Crystal record: Ge4Sn2S4TeSe (Amm2)

Ge4Sn2S4TeSe was built from Pb2SnS2Te (I4mm; itself made from PbS by substitution) by replacing 50% of the Te by Se in an ordered pattern, then replacing Pb by Ge.

We optimised the atoms and lattice with plane-wave PBE, keeping the symmetry. For comparison we relaxed it with the machine-learned potential PET-OMAD-S.

Computing times, on virtual CPUs of a shared Intel Xeon (Granite Rapids) server
Method | k-points | One run
PBE | 6×6×6 | 3.2 min on 2 CPUs
PET-OMAD-S | n/a | under 1 s on 1 CPU
One run is the wall time to compute the 12-atom cell from scratch, at fixed geometry with those k-points, plus any analysis of its bands, orbitals and charges, which differs between methods.

A machine-learned potential finds that this structure, once disturbed, distorts and gains at least 34 meV per atom. Spin-orbit coupling is left out of the properties listed below, though the crystal holds Te. The formation energy's elemental references include the S8 molecule. In PBE, the valence edge lies off the points of symmetry and was only roughly located, which at times puts the hole mass 10% or more off.

The crystal is orthorhombic (Amm2). Its primitive cell in extended XYZ format, in Å:
12
Lattice="0 -5.7465 0 -5.7474 0 0 -2.8737 0 -8.7651" pbc="T T T"
S -5.747 -2.873 -6.097
S -2.874 0 -6.086
S -5.747 0 -3.007
S -2.874 -2.873 -2.958
Sn -5.747 0 -5.683
Sn -2.874 -2.873 -5.63
Se -2.874 0 -0.157
Te -5.747 -2.873 -0.185
Ge -2.874 0 -8.556
Ge -5.747 -2.873 -8.583
Ge -5.747 -2.873 -2.925
Ge -2.874 0 -2.723

At 0 K, PET-OMAD-S finds it unstable, with imaginary vibration at the zone centre (down to 142i cm⁻¹).

Method | Band gap (eV) | Formation energy (eV/atom) | Volume per atom (Å³) | Harmonic-mean hole mass (m_e)
PBE | 0.57 | −0.226 | 24.12 | 0.17
PET-OMAD-S | n/a | −0.263 | 22.49 | n/a

In PBE the gap is indirect; the conduction edge is mainly Ge p and Sn p.